Relaxed structures: Ba2MnO3

In Ba2MnO3, one O atom in 12 (site 2 of 4) was replaced by N, F or S. All runs used one cell of 24 atoms, in which the atoms and the lattice relaxed.

Ba2MnO3 (C2/c), spin-polarized, not the ground state, relaxed in HSE06:
{"group": "C2/c", "cell": {"a": 5.955, "b": 11.506, "c": 12.63, "beta": 93.35}, "sites": [["Ba", "8f", 0.2341, 0.2064, 0.3493], ["Ba", "8f", 0.2351, 0.1054, 0.9245], ["Mn", "8f", 0.2254, 0.4967, 0.8366], ["O", "4e", 0, 0.0081, 0.25], ["O", "4e", 0, 0.3989, 0.25], ["O", "8f", 0.1717, 0.3265, 0.8695], ["O", "8f", 0.216, 0.0997, 0.5339]]}

Ba2MnO3 (C2/c), spin-polarized, not the ground state, relaxed in r2SCAN+rVV10:
{"group": "C2/c", "cell": {"a": 5.814, "b": 11.495, "c": 12.657, "beta": 93.56}, "sites": [["Ba", "8f", 0.2302, 0.2053, 0.3489], ["Ba", "8f", 0.2391, 0.1053, 0.9249], ["Mn", "8f", 0.2221, 0.4965, 0.8364], ["O", "4e", 0, 0.0034, 0.25], ["O", "4e", 0, 0.3968, 0.25], ["O", "8f", 0.1848, 0.3268, 0.8675], ["O", "8f", 0.2269, 0.0994, 0.5348]]}

N substituting for O (site 2 of 4) in Ba2MnO3 (C2/c), 1 in 12, spin-polarized, not the ground state, relaxed in HSE06:
24
Lattice="-5.8577 -0.0112 -0.0048 -2.9177 5.7543 0.001 0.8206 -0.006 -12.7371" pbc="T T T"
O -1.899 1.143 -12.271
O -2.07 4.7 -11.3
Ba -5.047 4.51 -10.867
N -4.874 1.842 -10.144
Ba -2.03 2.339 -9.913
Mn -5.03 0.057 -9.699
O -0.762 0.068 -8.576
O -6.731 4.629 -8.621
Mn -2.514 0.05 -7.539
Ba -5.392 2.366 -7.328
O -2.762 1.995 -7.085
Ba -2.483 4.533 -6.376
O -5.213 4.624 -5.901
O -5.584 1.117 -5.003
Ba -2.447 1.201 -4.486
O -2.12 3.741 -3.751
Ba -5.401 3.371 -3.522
Mn -8.29 5.699 -3.355
O -4.121 1.183 -2.288
O -4.134 5.613 -2.28
Mn -5.81 5.719 -1.169
Ba -2.842 3.383 -0.995
O -6.125 3.764 -0.724
Ba -5.814 1.196 -0.033

N substituting for O (site 2 of 4) in Ba2MnO3 (C2/c), 1 in 12, spin-polarized, not the ground state, relaxed in PBEsol:
24
Lattice="-5.7089 -0.0054 0.0098 -2.8491 5.704 0.0066 0.8316 -0.003 -12.6314" pbc="T T T"
O -1.841 1.135 -12.189
O -1.994 4.655 -11.179
Ba -4.848 4.491 -10.753
N -4.711 1.811 -10.027
Ba -1.955 2.302 -9.819
Mn -4.829 0.045 -9.601
O -0.734 0.037 -8.484
O -6.517 4.544 -8.529
Mn -2.481 0.055 -7.498
Ba -5.27 2.321 -7.267
O -2.602 1.941 -7.036
Ba -2.415 4.503 -6.314
O -5.141 4.618 -5.884
O -5.386 1.109 -4.923
Ba -2.396 1.189 -4.44
O -2.146 3.732 -3.7
Ba -5.258 3.374 -3.467
Mn -8.057 5.656 -3.301
O -4.04 5.615 -2.267
O -4.024 1.213 -2.247
Mn -5.687 5.674 -1.146
Ba -2.789 3.386 -0.974
O -5.9 3.752 -0.737
Ba -5.656 1.189 -0.007

N substituting for O (site 2 of 4) in Ba2MnO3 (C2/c), 1 in 12, spin-polarized, not the ground state, relaxed in r2SCAN:
24
Lattice="-5.799 -0.0055 0.0028 -2.8941 5.7682 0.004 0.829 -0.0049 -12.7775" pbc="T T T"
O -1.884 1.145 -12.325
O -2.039 4.709 -11.319
Ba -4.958 4.536 -10.891
N -4.807 1.839 -10.155
Ba -2.001 2.341 -9.936
Mn -4.944 0.051 -9.717
O -0.749 0.038 -8.59
O -6.642 4.623 -8.638
Mn -2.503 0.053 -7.576
Ba -5.352 2.362 -7.351
O -2.67 1.98 -7.119
Ba -2.452 4.547 -6.388
O -5.207 4.654 -5.938
O -5.485 1.122 -4.996
Ba -2.435 1.204 -4.497
O -2.158 3.765 -3.746
Ba -5.342 3.397 -3.518
Mn -8.199 5.72 -3.35
O -4.086 1.203 -2.282
O -4.103 5.671 -2.293
Mn -5.77 5.738 -1.169
Ba -2.83 3.406 -0.991
O -6.014 3.787 -0.742
Ba -5.749 1.203 -0.021

N substituting for O (site 2 of 4) in Ba2MnO3 (C2/c), 1 in 12, spin-polarized, not the ground state, relaxed in r2SCAN+rVV10:
24
Lattice="-5.7501 -0.004 0.0091 -2.8712 5.747 0.0075 0.8359 -0.0059 -12.7345" pbc="T T T"
O -1.863 1.141 -12.277
O -2.011 4.687 -11.284
Ba -4.897 4.518 -10.845
N -4.755 1.831 -10.113
Ba -1.973 2.329 -9.899
Mn -4.884 0.044 -9.68
O -0.732 0.023 -8.556
O -6.574 4.59 -8.604
Mn -2.482 0.054 -7.549
Ba -5.307 2.352 -7.323
O -2.626 1.974 -7.096
Ba -2.422 4.529 -6.362
O -5.172 4.638 -5.907
O -5.421 1.122 -4.977
Ba -2.415 1.203 -4.479
O -2.155 3.75 -3.726
Ba -5.289 3.39 -3.5
Mn -8.122 5.702 -3.329
O -4.051 1.214 -2.267
O -4.07 5.668 -2.282
Mn -5.728 5.717 -1.158
Ba -2.815 3.398 -0.981
O -5.947 3.772 -0.735
Ba -5.699 1.203 -0.017

N substituting for O (site 2 of 4) in Ba2MnO3 (C2/c), 1 in 12, spin-polarized, not the ground state, relaxed in HISS:
24
Lattice="-5.8432 -0.0074 -0.0033 -2.9142 5.7507 0.0023 0.8219 -0.0075 -12.7147" pbc="T T T"
O -1.899 1.138 -12.241
O -2.099 4.687 -11.291
Ba -5.02 4.511 -10.844
N -4.85 1.842 -10.118
Ba -2.015 2.345 -9.89
Mn -5.012 0.059 -9.681
O -0.757 0.07 -8.57
O -6.7 4.624 -8.608
Mn -2.495 0.049 -7.522
Ba -5.388 2.37 -7.311
O -2.747 1.999 -7.078
Ba -2.47 4.525 -6.366
O -5.204 4.621 -5.876
O -5.561 1.12 -4.999
Ba -2.447 1.208 -4.477
O -2.122 3.738 -3.742
Ba -5.381 3.371 -3.512
Mn -8.279 5.699 -3.35
O -4.115 1.18 -2.279
O -4.129 5.613 -2.273
Mn -5.8 5.717 -1.163
Ba -2.851 3.38 -0.987
O -6.113 3.76 -0.724
Ba -5.802 1.201 -0.04

F substituting for O (site 2 of 4) in Ba2MnO3 (C2/c), 1 in 12, spin-polarized, not the ground state, relaxed in HSE06:
24
Lattice="-5.816 0.0066 -0.0087 -2.9136 5.8902 -0.0403 0.8066 0.0774 -12.704" pbc="T T T"
O -1.896 1.288 -12.242
O -2.148 4.875 -11.383
Ba -4.962 4.883 -10.927
F -4.905 2.39 -10.319
Ba -2.031 2.429 -9.864
Mn -7.79 5.691 -9.562
O -0.788 0.243 -8.636
O -6.634 4.415 -8.542
Mn -2.591 0.091 -7.637
Ba -5.379 2.408 -7.277
O -2.741 2.052 -7.021
Ba -2.514 4.64 -6.35
O -5.191 4.798 -5.908
O -5.555 1.211 -4.96
Ba -2.443 1.236 -4.529
O -2.143 3.897 -3.775
Ba -5.379 3.502 -3.553
Mn -8.248 5.889 -3.383
O -4.103 1.239 -2.254
O -4.07 5.817 -2.219
Mn -5.801 5.882 -1.223
Ba -2.838 3.498 -1.014
O -6.06 3.897 -0.786
Ba -5.784 1.254 -0.074

F substituting for O (site 2 of 4) in Ba2MnO3 (C2/c), 1 in 12, spin-polarized, not the ground state, relaxed in PBEsol:
24
Lattice="-5.6645 0.023 0.0082 -2.8544 5.8513 -0.0298 0.8223 0.0709 -12.5736" pbc="T T T"
O -1.841 1.272 -12.134
O -1.982 4.848 -11.244
Ba -4.832 4.849 -10.784
F -4.718 2.385 -10.157
Ba -1.983 2.38 -9.758
Mn -7.619 5.582 -9.409
O -0.765 0.26 -8.532
O -6.403 4.401 -8.447
Mn -2.539 0.116 -7.547
Ba -5.224 2.377 -7.206
O -2.597 2.007 -6.989
Ba -2.433 4.628 -6.28
O -5.115 4.785 -5.854
O -5.353 1.199 -4.876
Ba -2.383 1.227 -4.459
O -2.172 3.886 -3.707
Ba -5.223 3.515 -3.5
Mn -8.023 5.855 -3.319
O -3.997 1.268 -2.213
O -4 5.823 -2.211
Mn -5.698 5.836 -1.195
Ba -2.781 3.499 -0.995
O -5.829 3.898 -0.773
Ba -5.631 1.256 -0.037

F substituting for O (site 2 of 4) in Ba2MnO3 (C2/c), 1 in 12, spin-polarized, not the ground state, relaxed in r2SCAN:
24
Lattice="-5.7505 0.0152 -0.0006 -2.8895 5.9055 -0.0343 0.815 0.072 -12.7191" pbc="T T T"
O -1.888 1.282 -12.265
O -2.067 4.89 -11.377
Ba -4.903 4.889 -10.918
F -4.855 2.384 -10.289
Ba -2.012 2.422 -9.87
Mn -7.699 5.686 -9.546
O -0.769 0.221 -8.628
O -6.521 4.431 -8.557
Mn -2.578 0.108 -7.652
Ba -5.315 2.407 -7.296
O -2.646 2.042 -7.063
Ba -2.474 4.664 -6.357
O -5.18 4.822 -5.922
O -5.447 1.21 -4.948
Ba -2.421 1.238 -4.524
O -2.184 3.916 -3.753
Ba -5.305 3.529 -3.552
Mn -8.151 5.908 -3.37
O -4.058 1.255 -2.245
O -4.049 5.874 -2.233
Mn -5.765 5.892 -1.215
Ba -2.821 3.517 -1.013
O -5.937 3.922 -0.786
Ba -5.716 1.265 -0.052

F substituting for O (site 2 of 4) in Ba2MnO3 (C2/c), 1 in 12, spin-polarized, not the ground state, relaxed in r2SCAN+rVV10:
24
Lattice="-5.7089 0.0146 0.0052 -2.8681 5.8684 -0.0268 0.8218 0.0618 -12.6759" pbc="T T T"
O -1.877 1.261 -12.211
O -2.041 4.846 -11.336
Ba -4.85 4.836 -10.86
F -4.828 2.324 -10.224
Ba -1.991 2.407 -9.831
Mn -7.62 5.68 -9.52
O -0.75 0.191 -8.589
O -6.456 4.404 -8.529
Mn -2.556 0.109 -7.625
Ba -5.267 2.391 -7.264
O -2.595 2.034 -7.037
Ba -2.442 4.637 -6.343
O -5.15 4.783 -5.887
O -5.389 1.199 -4.931
Ba -2.403 1.232 -4.502
O -2.18 3.879 -3.73
Ba -5.258 3.504 -3.533
Mn -8.085 5.863 -3.348
O -4.029 1.256 -2.232
O -4.022 5.849 -2.22
Mn -5.731 5.847 -1.197
Ba -2.808 3.491 -1.005
O -5.879 3.884 -0.767
Ba -5.675 1.26 -0.051

F substituting for O (site 2 of 4) in Ba2MnO3 (C2/c), 1 in 12, spin-polarized, not the ground state, relaxed in HISS:
24
Lattice="-5.8114 0.0021 -0.0079 -2.9068 5.8616 -0.0324 0.8077 0.0616 -12.6811" pbc="T T T"
O -1.906 1.258 -12.213
O -2.174 4.827 -11.355
Ba -4.929 4.83 -10.882
F -4.965 2.313 -10.275
Ba -2.007 2.423 -9.841
Mn -7.752 5.705 -9.566
O -0.762 0.207 -8.601
O -6.619 4.402 -8.53
Mn -2.567 0.082 -7.621
Ba -5.371 2.398 -7.258
O -2.73 2.049 -7.01
Ba -2.497 4.616 -6.353
O -5.188 4.767 -5.889
O -5.544 1.199 -4.955
Ba -2.441 1.238 -4.515
O -2.14 3.863 -3.758
Ba -5.361 3.478 -3.543
Mn -8.243 5.848 -3.375
O -4.102 1.219 -2.251
O -4.067 5.779 -2.211
Mn -5.791 5.842 -1.207
Ba -2.844 3.47 -1.009
O -6.052 3.86 -0.769
Ba -5.781 1.247 -0.083

S substituting for O (site 2 of 4) in Ba2MnO3 (C2/c), 1 in 12, spin-polarized, not the ground state, relaxed in HSE06:
24
Lattice="-6.1047 -0.1054 -0.0405 -2.9479 5.7876 -0.007 0.7776 -0.0145 -12.7748" pbc="T T T"
O -1.833 1.114 -12.427
O -2.069 4.618 -11.443
Ba -5.434 4.801 -11.013
S -4.821 1.961 -10.177
Ba -1.898 2.404 -9.822
Mn -2.316 5.589 -9.704
O -1.119 0.002 -8.772
O -7.072 4.514 -8.531
Mn -2.752 -0.027 -7.555
Ba -5.548 2.345 -7.177
O -2.971 1.933 -7.004
Ba -2.653 4.529 -6.378
O -5.291 4.583 -5.903
O -5.927 1.021 -5.015
Ba -2.489 1.168 -4.488
O -2.093 3.75 -3.825
Ba -5.643 3.307 -3.523
Mn -8.548 5.598 -3.421
O -4.322 1.056 -2.348
O -4.186 5.61 -2.309
Mn -5.927 5.711 -1.269
Ba -2.908 3.398 -0.941
O -6.36 3.756 -0.856
Ba -6.112 1.113 -0.263

S substituting for O (site 2 of 4) in Ba2MnO3 (C2/c), 1 in 12, spin-polarized, not the ground state, relaxed in PBEsol:
24
Lattice="-5.9279 -0.0915 -0.0326 -2.8748 5.73 0.0046 0.7714 -0.0333 -12.666" pbc="T T T"
O -1.821 1.086 -12.35
O -2.128 4.541 -11.306
Ba -5.175 4.727 -10.888
S -4.683 1.885 -10.092
Ba -1.831 2.353 -9.724
Mn -2.21 5.504 -9.609
O -0.972 -0.027 -8.552
O -6.769 4.441 -8.499
Mn -2.672 0.001 -7.482
Ba -5.408 2.303 -7.141
O -2.788 1.922 -7.004
Ba -2.545 4.51 -6.333
O -5.211 4.554 -5.857
O -5.699 1.018 -4.94
Ba -2.462 1.153 -4.445
O -2.13 3.719 -3.738
Ba -5.475 3.307 -3.487
Mn -8.303 5.548 -3.373
O -4.212 1.089 -2.319
O -4.114 5.579 -2.308
Mn -5.81 5.645 -1.236
Ba -2.879 3.373 -0.945
O -6.136 3.731 -0.816
Ba -5.932 1.095 -0.252

S substituting for O (site 2 of 4) in Ba2MnO3 (C2/c), 1 in 12, spin-polarized, not the ground state, relaxed in r2SCAN:
24
Lattice="-6.0219 -0.0947 -0.0353 -2.9184 5.8014 0.0011 0.7785 -0.028 -12.8147" pbc="T T T"
O -1.84 1.106 -12.487
O -2.129 4.606 -11.45
Ba -5.284 4.797 -11.029
S -4.762 1.931 -10.211
Ba -1.868 2.398 -9.84
Mn -2.254 5.581 -9.721
O -1.023 -0.032 -8.7
O -6.909 4.514 -8.583
Mn -2.707 -0.01 -7.571
Ba -5.495 2.344 -7.213
O -2.856 1.946 -7.071
Ba -2.596 4.557 -6.405
O -5.279 4.606 -5.918
O -5.797 1.03 -5.012
Ba -2.493 1.172 -4.499
O -2.141 3.759 -3.794
Ba -5.561 3.334 -3.53
Mn -8.441 5.616 -3.42
O -4.275 1.078 -2.35
O -4.166 5.654 -2.332
Mn -5.885 5.721 -1.262
Ba -2.913 3.407 -0.949
O -6.241 3.775 -0.838
Ba -6.025 1.114 -0.26

S substituting for O (site 2 of 4) in Ba2MnO3 (C2/c), 1 in 12, spin-polarized, not the ground state, relaxed in r2SCAN+rVV10:
24
Lattice="-5.9602 -0.0865 -0.0245 -2.896 5.7806 0.0026 0.793 -0.0208 -12.7768" pbc="T T T"
O -1.814 1.117 -12.435
O -2.113 4.592 -11.421
Ba -5.204 4.785 -10.987
S -4.694 1.93 -10.172
Ba -1.826 2.389 -9.824
Mn -2.215 5.559 -9.693
O -0.976 -0.022 -8.641
O -6.81 4.495 -8.562
Mn -2.67 0.006 -7.543
Ba -5.452 2.337 -7.191
O -2.796 1.957 -7.052
Ba -2.554 4.543 -6.389
O -5.246 4.598 -5.889
O -5.712 1.039 -4.987
Ba -2.478 1.174 -4.482
O -2.14 3.743 -3.771
Ba -5.493 3.335 -3.516
Mn -8.354 5.606 -3.397
O -4.227 1.099 -2.331
O -4.134 5.649 -2.324
Mn -5.838 5.704 -1.246
Ba -2.901 3.394 -0.955
O -6.167 3.762 -0.818
Ba -5.956 1.118 -0.248

S substituting for O (site 2 of 4) in Ba2MnO3 (C2/c), 1 in 12, spin-polarized, not the ground state, relaxed in HISS:
24
Lattice="-6.0848 -0.0975 -0.0304 -2.9457 5.7834 -0.0077 0.7961 -0.0032 -12.7551" pbc="T T T"
O -1.809 1.131 -12.389
O -2.048 4.629 -11.435
Ba -5.404 4.804 -10.989
S -4.788 1.976 -10.149
Ba -1.872 2.406 -9.832
Mn -2.296 5.588 -9.69
O -1.09 0.02 -8.745
O -7.035 4.517 -8.516
Mn -2.726 -0.015 -7.537
Ba -5.549 2.352 -7.164
O -2.958 1.944 -6.985
Ba -2.642 4.522 -6.374
O -5.281 4.591 -5.881
O -5.9 1.032 -4.999
Ba -2.484 1.179 -4.476
O -2.091 3.749 -3.809
Ba -5.612 3.314 -3.516
Mn -8.527 5.608 -3.408
O -4.3 1.066 -2.333
O -4.175 5.609 -2.299
Mn -5.909 5.714 -1.257
Ba -2.906 3.394 -0.954
O -6.339 3.759 -0.843
Ba -6.086 1.127 -0.252
